Crystal record: ScSbSeTe2 (R3m)

This crystal was derived from BiSbSeTe2 (R3m; itself made from Sb2SeTe2 by substitution) by replacing Bi by Sc.

Method
VASP relaxed the cell in PBE+D3(BJ), with PBE PAW potentials (Sc_sv, Se, Sb, Te), a 450 eV cutoff, Gaussian smearing of 0.1 eV.

Computing times, on virtual CPUs of a shared server
Method | k-points | One run
PBE+D3(BJ) (VASP) | 11×11×11 | 4.4 min on 8 CPUs
One run is the wall time to compute the 5-atom cell from scratch, at fixed geometry with those k-points, plus any analysis of its bands, orbitals and charges, which differs between methods.

The density of states is a broadened average over interpolated bands, and can be 20% or more from the value at the Fermi level itself.

Structure
The crystal is trigonal (R3m). Its primitive cell in fractional coordinates:
a, b, c = 10.013, 10.013, 10.013 Å; α, β, γ = 23.37°, 23.37°, 23.37°
Se 0.5083 0.5083 0.5083
Sb 0.1042 0.1042 0.1042
Te 0.2835 0.2835 0.2835
Te 0.7106 0.7106 0.7106
Sc 0.8934 0.8934 0.8934

Properties
Method | Formation energy (eV/atom) | Volume per atom (Å³) | Density of states at E_F (states/eV per atom)
PBE+D3(BJ) | −0.773 | 27.74 | 0.01

It has no band gap in PBE+D3(BJ).